Computed properties of Al3GaTeSeS2 (Cm)

Al3GaTeSeS2 was derived from Ga4TeSeS2 (Cm; itself made from GaSe by substitution) by replacing 75% of the Ga by Al in an ordered pattern.

Method
We optimised the atoms and lattice with plane-wave r2SCAN+D3(BJ) in VASP, keeping the symmetry. We then ran the hybrid HSE06+D3(BJ) (VASP) on the result. For comparison we relaxed it with rev-vdW-DF2 (VASP).

Computing times, on virtual CPUs of a shared AMD EPYC server
Method | k-points | One run
r2SCAN+D3(BJ) (VASP) | 6×4×6 | 3 min on 2 CPUs
rev-vdW-DF2 (VASP) | 6×4×6 | 3 min on 1 CPU
HSE06+D3(BJ) (VASP) | 4×2×4 | 2.6 min on 12 CPUs
One run is the wall time to compute the 8-atom cell from scratch, at fixed geometry with those k-points, plus any analysis of its bands, orbitals and charges, which differs between methods.

Spin-orbit coupling is left out of the properties listed below, though the crystal holds Te. The formation energy's elemental references include the S8 molecule. Optical values are for the mean permittivity over polarisations, from direct transitions, broadened by 0.1 eV or more, and lack excitons, local fields and phonons. They have a k-mesh of their own (10×6×10), which can leave them a few per cent off. For HSE06+D3(BJ) they come from the transitions of r2SCAN+D3(BJ), all moved by the difference between the direct gaps, which can jump by a few tenths of an eV where that gap changes its k-point or its bands. The onset of absorption is not the band gap. In tests on known crystals, it was typically 23% too low in PBEsol and 8% too low in r2SCAN, but 9% too high with the hybrid HSE06.

Structure
The crystal is monoclinic (Cm). Its primitive cell in extended XYZ format, in Å:
8
Lattice="0 3.7412 0 -0.7916 0 6.4053 8.2226 -1.8706 -0.0422" pbc="T T T"
S 5.444 1.871 3.948
S 5.781 0 0.74
Al 6.11 1.871 6.225
Al 6.468 0 2.972
Al 1.22 0 0.205
Ga 0.707 1.871 3.303
Se 2.207 1.871 1.366
Te 2.018 0 4.553

Properties
Method | Band gap (eV) | Formation energy (eV/atom) | Volume per atom (Å³) | Onset of strong absorption (10 per μm), in eV
r2SCAN+D3(BJ) | 1.38 | −0.780 | 24.61 | 2.98
HSE06+D3(BJ) | 1.75 | n/a | n/a | 3.31
rev-vdW-DF2 | 1.00 | −0.719 | 24.81 | 2.59

In r2SCAN+D3(BJ) the gap is nearly direct; the valence edge is mainly Te p. In Quantum ESPRESSO, rev-vdW-DF2 gives a band gap of 1.08 eV (while in VASP it gives 1.00 eV).

Stability
Its r2SCAN+D3(BJ) energy of mixing from Ga4TeSeS2 and Al4TeSeS2 in the Cm structure is −32 meV/atom.